Y2ScGa3O9 (P63)

This crystal was derived from YGaO3 (P63cm) by replacing 33.3% of the Y by Sc in an ordered pattern.

How was it computed?
We optimised the atoms and lattice with plane-wave HSE06 in VASP, keeping the symmetry. We then ran SCAN (VASP) on the result. For comparison we relaxed it with r2SCAN (VASP) and the machine-learned potential MACE-MPA-0.

Computing times, on virtual CPUs of a shared Intel Xeon server
Method | k-points | One run
HSE06 (VASP) | 2×2×1 | 6 min on 16 CPUs
r2SCAN (VASP) | 4×4×2 | 4.2 min on 8 CPUs
SCAN (VASP) | 4×4×2 | 7.2 min on 4 CPUs
TASK (VASP) | 4×4×2 | 6.6 min on 4 CPUs
MACE-MPA-0 | n/a | under 1 s on 1 CPU
One run is the wall time to compute the 30-atom cell from scratch, at fixed geometry with those k-points, plus any analysis of its bands, orbitals and charges, which differs between methods. Semilocal runs correct the energies, forces and stresses of HSE06 (VASP) for a coarse k-mesh, and a single run's time leaves them out.

The HSE06 k-mesh is coarse, which can put its gap about 0.1 eV off.

Where are the atoms?
Hexagonal, P63 (No. 173), with a = 5.920 Å, c = 11.647 Å
O 2a (0, 0, 0.2944), 2b (1/3, 2/3, 0.2701), 2b (2/3, 1/3, 0.2504), 6c (0.0204, 0.3278, 0.1106), 6c (0.3709, 0.0163, 0.4365)
Ga 6c (0.0018, 0.3383, 0.2739)
Y 2a (0, 0, 0.0013), 2b (2/3, 1/3, 0.0386)
Sc 2b (1/3, 2/3, 0.0344)

Y has 7 O at 2.27 to 2.47 Å; Sc has 6 O at 2.13 to 2.15 Å; Ga has 5 O at 1.90 to 2.01 Å.

What does the calculation predict?
Band gap (eV): HSE06 gives 4.68, r2SCAN gives 3.51, SCAN gives 3.46
Formation energy (eV/atom): HSE06 gives −2.906, r2SCAN gives −3.029, MACE-MPA-0 gives −2.878
Volume per atom (Å³): HSE06 gives 11.79, r2SCAN gives 11.85, MACE-MPA-0 gives 12.22
Bulk modulus (GPa): MACE-MPA-0 gives 162
Harmonic-mean electron mass (m_e): r2SCAN gives 0.401

In HSE06 the valence edge is mainly O p; the conduction edge is mainly Ga s and O s.

What is known of its stability?
At 0 K, MACE-MPA-0 finds no imaginary vibration at the zone centre.